Relaxed structures: NpTe

In NpTe, every Te atom was replaced by N, P or S. Each began in the structure of NpTe, and the atoms and the lattice relaxed within its symmetry.

NpTe (Fm-3m), spin-polarized, relaxed in r2SCAN (our DFT code):
{"group": "Fm-3m", "cell": {"a": 6.295}, "sites": [["Np", "4a", 0, 0, 0], ["Te", "4b", 0, 0, 0.5]]}

NpTe (Fm-3m), spin-polarized, relaxed in OFR2 (VASP):
{"group": "Fm-3m", "cell": {"a": 6.166}, "sites": [["Np", "4a", 0, 0, 0], ["Te", "4b", 0, 0, 0.5]]}

NpN (Fm-3m), spin-polarized, relaxed in OFR2 (VASP):
{"group": "Fm-3m", "cell": {"a": 4.816}, "sites": [["N", "4b", 0, 0, 0.5], ["Np", "4a", 0, 0, 0]]}

NpP (Fm-3m), spin-polarized, relaxed in LDA (our DFT code):
{"group": "Fm-3m", "cell": {"a": 5.475}, "sites": [["Np", "4a", 0, 0, 0], ["P", "4b", 0, 0, 0.5]]}

NpP (Fm-3m), spin-polarized, relaxed in OFR2 (VASP):
{"group": "Fm-3m", "cell": {"a": 5.614}, "sites": [["Np", "4a", 0, 0, 0], ["P", "4b", 0, 0, 0.5]]}

NpS (Fm-3m), spin-polarized, relaxed in OFR2 (VASP):
{"group": "Fm-3m", "cell": {"a": 5.49}, "sites": [["Np", "4a", 0, 0, 0], ["S", "4b", 0, 0, 0.5]]}
